Relaxed structures: MgO2

Biaxial strain was applied to MgO2 in the (001) plane. Positive strain is tensile. The atoms and the rest of the lattice relaxed, so that the only stress is the imposed one.

MgO2 (Pa-3), relaxed in r2SCAN+rVV10 (VASP):
{"group": "Pa-3", "cell": {"a": 4.813}, "sites": [["Mg", "4a", 0, 0, 0], ["O", "8c", 0.0898, 0.5898, 0.9102]]}

MgO2 (Pa-3), relaxed in AM05 (SIESTA):
{"group": "Pa-3", "cell": {"a": 4.876}, "sites": [["Mg", "4a", 0, 0, 0], ["O", "8c", 0.0881, 0.5881, 0.9119]]}

MgO2 (Pa-3), -1% biaxial strain in the (001) plane, relaxed in r2SCAN (VASP):
{"group": "Pbca", "cell": {"a": 4.778, "b": 4.778, "c": 4.855}, "sites": [["Mg", "4a", 0, 0, 0], ["O", "8c", 0.0893, 0.5894, 0.9094]]}

MgO2 (Pa-3), -1% biaxial strain in the (001) plane, relaxed in PBEsol (VASP):
{"group": "Pbca", "cell": {"a": 4.788, "b": 4.788, "c": 4.866}, "sites": [["Mg", "4a", 0, 0, 0], ["O", "8c", 0.0887, 0.5888, 0.91]]}

MgO2 (Pa-3), -1% biaxial strain in the (001) plane, relaxed in LDA (Quantum ESPRESSO):
{"group": "Pbca", "cell": {"a": 4.733, "b": 4.733, "c": 4.81}, "sites": [["Mg", "4a", 0, 0, 0], ["O", "8c", 0.0889, 0.589, 0.9097]]}

MgO2 (Pa-3), -1% biaxial strain in the (001) plane, relaxed in r2SCAN+rVV10 (VASP):
{"group": "Pbca", "cell": {"a": 4.765, "b": 4.765, "c": 4.842}, "sites": [["Mg", "4a", 0, 0, 0], ["O", "8c", 0.0895, 0.5896, 0.9091]]}

MgO2 (Pa-3), -1% biaxial strain in the (001) plane, relaxed in AM05 (SIESTA):
{"group": "Pbca", "cell": {"a": 4.827, "b": 4.827, "c": 4.905}, "sites": [["Mg", "4a", 0, 0, 0], ["O", "8c", 0.0879, 0.588, 0.9107]]}

MgO2 (Pa-3), -2% biaxial strain in the (001) plane, relaxed in r2SCAN (VASP):
{"group": "Pbca", "cell": {"a": 4.73, "b": 4.73, "c": 4.886}, "sites": [["Mg", "4a", 0, 0, 0], ["O", "8c", 0.089, 0.5893, 0.9082]]}

MgO2 (Pa-3), -2% biaxial strain in the (001) plane, relaxed in PBEsol (VASP):
{"group": "Pbca", "cell": {"a": 4.739, "b": 4.739, "c": 4.898}, "sites": [["Mg", "4a", 0, 0, 0], ["O", "8c", 0.0883, 0.5886, 0.9089]]}

MgO2 (Pa-3), -2% biaxial strain in the (001) plane, relaxed in LDA (Quantum ESPRESSO):
{"group": "Pbca", "cell": {"a": 4.685, "b": 4.685, "c": 4.84}, "sites": [["Mg", "4a", 0, 0, 0], ["O", "8c", 0.0885, 0.5888, 0.9085]]}

MgO2 (Pa-3), -2% biaxial strain in the (001) plane, relaxed in r2SCAN+rVV10 (VASP):
{"group": "Pbca", "cell": {"a": 4.717, "b": 4.717, "c": 4.873}, "sites": [["Mg", "4a", 0, 0, 0], ["O", "8c", 0.0891, 0.5894, 0.9079]]}

MgO2 (Pa-3), -2% biaxial strain in the (001) plane, relaxed in AM05 (SIESTA):
{"group": "Pbca", "cell": {"a": 4.778, "b": 4.778, "c": 4.936}, "sites": [["Mg", "4a", 0, 0, 0], ["O", "8c", 0.0875, 0.5877, 0.9095]]}

MgO2 (Pa-3), -3% biaxial strain in the (001) plane, relaxed in r2SCAN (VASP):
{"group": "Pbca", "cell": {"a": 4.681, "b": 4.681, "c": 4.919}, "sites": [["Mg", "4a", 0, 0, 0], ["O", "8c", 0.0884, 0.589, 0.907]]}

MgO2 (Pa-3), -3% biaxial strain in the (001) plane, relaxed in PBEsol (VASP):
{"group": "Pbca", "cell": {"a": 4.691, "b": 4.691, "c": 4.931}, "sites": [["Mg", "4a", 0, 0, 0], ["O", "8c", 0.0878, 0.5883, 0.9076]]}

MgO2 (Pa-3), -3% biaxial strain in the (001) plane, relaxed in LDA (Quantum ESPRESSO):
{"group": "Pbca", "cell": {"a": 4.637, "b": 4.637, "c": 4.873}, "sites": [["Mg", "4a", 0, 0, 0], ["O", "8c", 0.088, 0.5885, 0.9072]]}

MgO2 (Pa-3), -3% biaxial strain in the (001) plane, relaxed in r2SCAN+rVV10 (VASP):
{"group": "Pbca", "cell": {"a": 4.669, "b": 4.669, "c": 4.906}, "sites": [["Mg", "4a", 0, 0, 0], ["O", "8c", 0.0886, 0.5891, 0.9066]]}

MgO2 (Pa-3), -3% biaxial strain in the (001) plane, relaxed in AM05 (SIESTA):
{"group": "Pbca", "cell": {"a": 4.729, "b": 4.729, "c": 4.97}, "sites": [["Mg", "4a", 0, 0, 0], ["O", "8c", 0.0869, 0.5874, 0.9082]]}

MgO2 (Pa-3), -3% biaxial strain in the (001) plane, other dimensions held, relaxed in r2SCAN (VASP):
{"group": "Pbca", "cell": {"a": 4.681, "b": 4.681, "c": 4.826}, "sites": [["Mg", "4a", 0, 0, 0], ["O", "8c", 0.0894, 0.5897, 0.9075]]}

MgO2 (Pa-3), -3% biaxial strain in the (001) plane, other dimensions held, relaxed in PBEsol (VASP):
{"group": "Pbca", "cell": {"a": 4.691, "b": 4.691, "c": 4.836}, "sites": [["Mg", "4a", 0, 0, 0], ["O", "8c", 0.0888, 0.589, 0.9081]]}

MgO2 (Pa-3), -3% biaxial strain in the (001) plane, other dimensions held, relaxed in LDA (Quantum ESPRESSO):
{"group": "Pbca", "cell": {"a": 4.637, "b": 4.637, "c": 4.78}, "sites": [["Mg", "4a", 0, 0, 0], ["O", "8c", 0.089, 0.5892, 0.9077]]}

MgO2 (Pa-3), -3% biaxial strain in the (001) plane, other dimensions held, relaxed in r2SCAN+rVV10 (VASP):
{"group": "Pbca", "cell": {"a": 4.669, "b": 4.669, "c": 4.813}, "sites": [["Mg", "4a", 0, 0, 0], ["O", "8c", 0.0896, 0.5898, 0.9072]]}

MgO2 (Pa-3), -3% biaxial strain in the (001) plane, other dimensions held, relaxed in AM05 (SIESTA):
{"group": "Pbca", "cell": {"a": 4.729, "b": 4.729, "c": 4.876}, "sites": [["Mg", "4a", 0, 0, 0], ["O", "8c", 0.0879, 0.5881, 0.9087]]}
